Relaxed structures: IrNiGe

In IrNiGe, every Ir atom was replaced by Si, Ru or Pd. Each began in the structure of IrNiGe, and the atoms and the lattice relaxed within its symmetry.

SiNiGe (P63/mmc), unstable to distortion according to a learned potential, relaxed in PBEsol (VASP):
{"group": "P6_3/mmc", "cell": {"a": 4.342, "c": 5.051}, "sites": [["Ge", "2c", "1/3", "2/3", 0.25], ["Ni", "2a", 0, 0, 0], ["Si", "2d", "1/3", "2/3", 0.75]]}
